Computed properties of Ag2CuIn3 (P3m1)

The starting structure is that of Ag (P6_3/mmc), with 1/2 of the Ag replaced by In and 1/6 of the Ag replaced by Cu in one ordered arrangement.

Structure relaxed by r2SCAN in the program VASP. Also run on that structure: RPA@r2SCAN (VASP). Relaxed separately: PBEsol (GPAW) and the machine-learned potential PET-MAD-S 1.6.

Computing times, on virtual CPUs of a shared Intel Xeon server
Method | k-points | One run
r2SCAN (VASP) | 14×14×3 | not given
r2SCAN (GPAW) | 14×14×3 | 3.5 min on 8 CPUs
PBEsol (GPAW) | 14×14×3 | 2.6 min on 4 CPUs
OFR2 (VASP) | 14×14×3 | not given
RPA@r2SCAN (VASP) | n/a | not given
PET-MAD-S 1.6 | n/a | under 1 s on 1 CPU
One run is the wall time to compute the 6-atom cell from scratch, at fixed geometry with those k-points, plus any analysis of its bands, orbitals and charges, which differs between methods. The RPA's time for a cell covers about twenty starts of its program, on the primitive cell and several k-meshes, which count as one run.

A machine-learned potential finds that this structure, once disturbed, distorts and gains at least 38 meV per atom. The RPA's numerical error is about 5 meV per atom in a crystal with a clear gap and 15 in one without, or at times three times that, so it doesn't resolve smaller differences. The density of states is a broadened average over interpolated bands, and can be 20% or more from the value at the Fermi level itself.

The crystal is trigonal (P3m1). Its primitive cell in extended XYZ format, in Å:
6
Lattice="3.2119 0 0 -1.606 2.7816 0 0 0 13.5195" pbc="T T T"
Cu 0 1.854 0.989
Ag 1.606 0.927 8.019
Ag 1.606 0.927 12.615
In 1.606 0.927 2.967
In 0 1.854 5.643
In 0 1.854 10.325

At 0 K, PET-MAD-S 1.6 finds a vibration that is very soft or unstable. In r2SCAN it is unstable against its elements.

Property | Method and value
Formation energy (eV/atom) | r2SCAN gives 0.109, PBEsol gives 0.096, RPA@r2SCAN gives 0.095, PET-MAD-S 1.6 gives 0.102
Volume per atom (Å³) | r2SCAN gives 20.13, PBEsol gives 19.39, PET-MAD-S 1.6 gives 20.04
Density of states at E_F (states/eV per atom) | r2SCAN gives 0.32, PBEsol gives 0.32

It has no band gap in r2SCAN.